Relaxed structures: RuCoZnGe

Superlattices of RuCoZnGe and RuCoZnSi were built with (001) interfaces. Each has n planes of Ge and then n of Si, and n was varied. Each stands free: its atoms and lattice relaxed, so the two kinds of layer share one in-plane lattice. The two pure crystals are given unstrained, in the same structure.

Ru2Co2Zn2SiGe (P-4m2), 2 + 2 superlattice, relaxed in PBEsol (VASP):
{"group": "P-4m2", "cell": {"a": 4.084, "c": 11.555}, "sites": [["Co", "1a", 0, 0, 0], ["Co", "1d", 0, 0, 0.5], ["Co", "2f", 0.5, 0.5, 0.2455], ["Ge", "2g", 0, 0.5, 0.6266], ["Ru", "1b", 0.5, 0.5, 0], ["Ru", "1c", 0.5, 0.5, 0.5], ["Ru", "2e", 0, 0, 0.2452], ["Si", "2g", 0, 0.5, 0.1234], ["Zn", "2g", 0, 0.5, 0.3724], ["Zn", "2g", 0, 0.5, 0.8776]]}
